Relaxed structures: CaFeC

In CaFeC, a fraction x of the Ca atoms was replaced by La. Every composition used one cell of 12 atoms with 4 of these sites, and the atoms and the lattice relaxed.

CaFeC (P4/nmm), relaxed in BEEF-vdW (VASP):
{"group": "P4/nmm", "origin": 2, "cell": {"a": 3.477, "c": 8.069}, "sites": [["C", "2c", 0.25, 0.25, 0.1071], ["Ca", "2c", 0.25, 0.25, 0.7077], ["Fe", "2a", 0.25, 0.75, 0]]}

CaFeC (P4/nmm), relaxed in WC (GPAW):
{"group": "P4/nmm", "origin": 2, "cell": {"a": 3.437, "c": 7.995}, "sites": [["C", "2c", 0.25, 0.25, 0.1092], ["Ca", "2c", 0.25, 0.25, 0.7072], ["Fe", "2a", 0.25, 0.75, 0]]}

CaFeC (P4/nmm), relaxed in HSEsol (our DFT code):
{"group": "P4/nmm", "origin": 2, "cell": {"a": 3.453, "c": 7.911}, "sites": [["C", "2c", 0.25, 0.25, 0.0937], ["Ca", "2c", 0.25, 0.25, 0.7128], ["Fe", "2a", 0.25, 0.75, 0]]}

CaFeC (P4/nmm), relaxed in HSE06 (our DFT code):
{"group": "P4/nmm", "origin": 2, "cell": {"a": 3.479, "c": 7.981}, "sites": [["C", "2c", 0.25, 0.25, 0.0924], ["Ca", "2c", 0.25, 0.25, 0.7118], ["Fe", "2a", 0.25, 0.75, 0]]}

CaFeC (P4/nmm), relaxed in LDA (CP2K):
{"group": "P4/nmm", "origin": 2, "cell": {"a": 3.412, "c": 7.896}, "sites": [["C", "2c", 0.25, 0.25, 0.1048], ["Ca", "2c", 0.25, 0.25, 0.7072], ["Fe", "2a", 0.25, 0.75, 0]]}

Ca3LaFe4C4 (I4mm), relaxed in BEEF-vdW (VASP):
{"group": "I4mm", "cell": {"a": 4.926, "c": 16.335}, "sites": [["C", "2a", 0, 0, 0.1946], ["C", "2a", 0, 0, 0.6989], ["C", "4b", 0, 0.5, 0.305], ["Ca", "2a", 0, 0, 0.3972], ["Ca", "4b", 0, 0.5, 0.1039], ["Fe", "8c", 0.2486, 0.2486, 0.2495], ["La", "2a", 0, 0, 0.8932]]}

Ca3LaFe4C4 (I4mm), relaxed in HSEsol (our DFT code):
{"group": "I4mm", "cell": {"a": 4.891, "c": 16.032}, "sites": [["C", "2a", 0, 0, 0.202], ["C", "2a", 0, 0, 0.7048], ["C", "4b", 0, 0.5, 0.2984], ["Ca", "2a", 0, 0, 0.3963], ["Ca", "4b", 0, 0.5, 0.1056], ["Fe", "8c", 0.2493, 0.2493, 0.2498], ["La", "2a", 0, 0, 0.8897]]}

CaLaFe2C2 (Imma), relaxed in PBEsol (our DFT code):
{"group": "Imma", "cell": {"a": 4.835, "b": 4.838, "c": 16.4}, "sites": [["C", "4e", 0, 0.25, 0.1949], ["C", "4e", 0, 0.25, 0.6945], ["Ca", "4e", 0, 0.25, 0.3954], ["Fe", "8g", 0.25, 0.0014, 0.25], ["La", "4e", 0, 0.25, 0.8954]]}

CaLaFe2C2 (Imma), relaxed in BEEF-vdW (VASP):
{"group": "Imma", "cell": {"a": 4.903, "b": 4.909, "c": 16.587}, "sites": [["C", "4e", 0, 0.25, 0.1942], ["C", "4e", 0, 0.25, 0.6935], ["Ca", "4e", 0, 0.25, 0.3956], ["Fe", "8g", 0.25, 0.0015, 0.25], ["La", "4e", 0, 0.25, 0.8952]]}

CaLaFe2C2 (Imma), relaxed in WC (GPAW):
{"group": "Imma", "cell": {"a": 4.851, "b": 4.857, "c": 16.433}, "sites": [["C", "4e", 0, 0.25, 0.1935], ["C", "4e", 0, 0.25, 0.6932], ["Ca", "4e", 0, 0.25, 0.3958], ["Fe", "8g", 0.25, 0.0015, 0.25], ["La", "4e", 0, 0.25, 0.8958]]}

CaLaFe2C2 (Imma), relaxed in HSEsol (our DFT code):
{"group": "Imma", "cell": {"a": 4.897, "b": 4.903, "c": 16.234}, "sites": [["C", "4e", 0, 0.25, 0.4507], ["C", "4e", 0, 0.25, 0.9531], ["Ca", "4e", 0, 0.25, 0.6469], ["Fe", "8f", 0.2477, 0, 0.5], ["La", "4e", 0, 0.25, 0.1391]]}

CaLaFe2C2 (Imma), relaxed in HSE06 (our DFT code):
{"group": "Imma", "cell": {"a": 4.934, "b": 4.941, "c": 16.378}, "sites": [["C", "4e", 0, 0.25, 0.4511], ["C", "4e", 0, 0.25, 0.9537], ["Ca", "4e", 0, 0.25, 0.6477], ["Fe", "8f", 0.2476, 0, 0.5], ["La", "4e", 0, 0.25, 0.1386]]}

CaLaFe2C2 (Imma), relaxed in LDA (CP2K):
{"group": "Imma", "cell": {"a": 4.817, "b": 4.822, "c": 16.246}, "sites": [["C", "4e", 0, 0.25, 0.196], ["C", "4e", 0, 0.25, 0.6964], ["Ca", "4e", 0, 0.25, 0.3958], ["Fe", "8g", 0.25, 0.0016, 0.25], ["La", "4e", 0, 0.25, 0.8977]]}

CaLa3Fe4C4 (I4mm), relaxed in PBEsol (our DFT code):
{"group": "I4mm", "cell": {"a": 4.832, "c": 16.737}, "sites": [["C", "2a", 0, 0, 0.3048], ["C", "2a", 0, 0, 0.8051], ["C", "4b", 0, 0.5, 0.1947], ["Ca", "2a", 0, 0, 0.1063], ["Fe", "8c", 0.2487, 0.2487, 0.2494], ["La", "2a", 0, 0, 0.6076], ["La", "4b", 0, 0.5, 0.3945]]}

CaLa3Fe4C4 (I4mm), relaxed in BEEF-vdW (VASP):
{"group": "I4mm", "cell": {"a": 4.908, "c": 16.868}, "sites": [["C", "2a", 0, 0, 0.3059], ["C", "2a", 0, 0, 0.8064], ["C", "4b", 0, 0.5, 0.1939], ["Ca", "2a", 0, 0, 0.1056], ["Fe", "8c", 0.2486, 0.2486, 0.2495], ["La", "2a", 0, 0, 0.6072], ["La", "4b", 0, 0.5, 0.3946]]}

CaLa3Fe4C4 (I4mm), relaxed in HSEsol (our DFT code):
{"group": "I4mm", "cell": {"a": 4.914, "c": 16.416}, "sites": [["C", "2a", 0, 0, 0.298], ["C", "2a", 0, 0, 0.7994], ["C", "4b", 0, 0.5, 0.2018], ["Ca", "2a", 0, 0, 0.1042], ["Fe", "8c", 0.2483, 0.2483, 0.2503], ["La", "2a", 0, 0, 0.6138], ["La", "4b", 0, 0.5, 0.39]]}

LaFeC (P4/nmm), relaxed in r2SCAN (our DFT code):
{"group": "P4/nmm", "origin": 2, "cell": {"a": 3.44, "c": 8.709}, "sites": [["C", "2c", 0.25, 0.25, 0.106], ["Fe", "2a", 0.25, 0.75, 0], ["La", "2c", 0.25, 0.25, 0.7171]]}

LaFeC (P4/nmm), relaxed in PBEsol (our DFT code):
{"group": "P4/nmm", "origin": 2, "cell": {"a": 3.405, "c": 8.582}, "sites": [["C", "2c", 0.25, 0.25, 0.8894], ["Fe", "2a", 0.25, 0.75, 0], ["La", "2c", 0.25, 0.25, 0.2837]]}

LaFeC (P4/nmm), relaxed in BEEF-vdW (VASP):
{"group": "P4/nmm", "origin": 2, "cell": {"a": 3.464, "c": 8.617}, "sites": [["C", "2c", 0.25, 0.25, 0.1124], ["Fe", "2a", 0.25, 0.75, 0], ["La", "2c", 0.25, 0.25, 0.7149]]}

LaFeC (P4/nmm), relaxed in WC (GPAW):
{"group": "P4/nmm", "origin": 2, "cell": {"a": 3.425, "c": 8.556}, "sites": [["C", "2c", 0.25, 0.25, 0.1129], ["Fe", "2a", 0.25, 0.75, 0], ["La", "2c", 0.25, 0.25, 0.7149]]}

LaFeC (P4/nmm), relaxed in HSEsol (our DFT code):
{"group": "P4/nmm", "origin": 2, "cell": {"a": 3.473, "c": 8.338}, "sites": [["C", "2c", 0.25, 0.25, 0.0949], ["Fe", "2a", 0.25, 0.75, 0], ["La", "2c", 0.25, 0.25, 0.7205]]}

LaFeC (P4/nmm), relaxed in HSE06 (our DFT code):
{"group": "P4/nmm", "origin": 2, "cell": {"a": 3.504, "c": 8.401}, "sites": [["C", "2c", 0.25, 0.25, 0.0943], ["Fe", "2a", 0.25, 0.75, 0], ["La", "2c", 0.25, 0.25, 0.7214]]}
